Relaxed structures: TaNi3

Superlattices of TaNi3 and VNi3 were built with (100) interfaces. Each has n planes of Ta and then n of V, and n was varied. Each stands free: its atoms and lattice relaxed, so the two kinds of layer share one in-plane lattice. The two pure crystals are given unstrained, in the same structure.

TaNi3 (Pmmn), relaxed in r2SCAN (VASP):
{"group": "Pmmn", "origin": 2, "cell": {"a": 4.212, "b": 5.065, "c": 4.509}, "sites": [["Ni", "2b", 0.25, 0.75, 0.1817], ["Ni", "4e", 0.25, 0.0005, 0.6582], ["Ta", "2a", 0.25, 0.25, 0.1507]]}

TaVNi6 (Pmm2), 1 + 1 superlattice, relaxed in PBEsol (VASP):
{"group": "Pmm2", "cell": {"a": 4.12, "b": 4.997, "c": 4.412}, "sites": [["Ni", "1b", 0, 0.5, 0.8332], ["Ni", "1c", 0.5, 0, 0.184], ["Ni", "2g", 0, 0.2568, 0.3361], ["Ni", "2h", 0.5, 0.2582, 0.6586], ["Ta", "1a", 0, 0, 0.8426], ["V", "1d", 0.5, 0.5, 0.1507]]}

TaVNi6 (P21/m), 2 + 2 superlattice, relaxed in PBEsol (VASP):
{"group": "P2_1/m", "cell": {"a": 4.412, "b": 4.988, "c": 8.257, "beta": 90.02}, "sites": [["Ni", "2e", 0.1731, 0.75, 0.1309], ["Ni", "2e", 0.1758, 0.75, 0.6208], ["Ni", "4f", 0.3362, 0.503, 0.3802], ["Ni", "4f", 0.3405, 0.0031, 0.869], ["Ta", "2e", 0.1534, 0.25, 0.1251], ["V", "2e", 0.1547, 0.25, 0.6235]]}

VNi3 (Pmmn), relaxed in PBEsol (VASP):
{"group": "Pmmn", "origin": 2, "cell": {"a": 4.05, "b": 4.91, "c": 4.33}, "sites": [["Ni", "2b", 0.25, 0.75, 0.1684], ["Ni", "4e", 0.25, 0.0005, 0.6635], ["V", "2a", 0.25, 0.25, 0.1559]]}
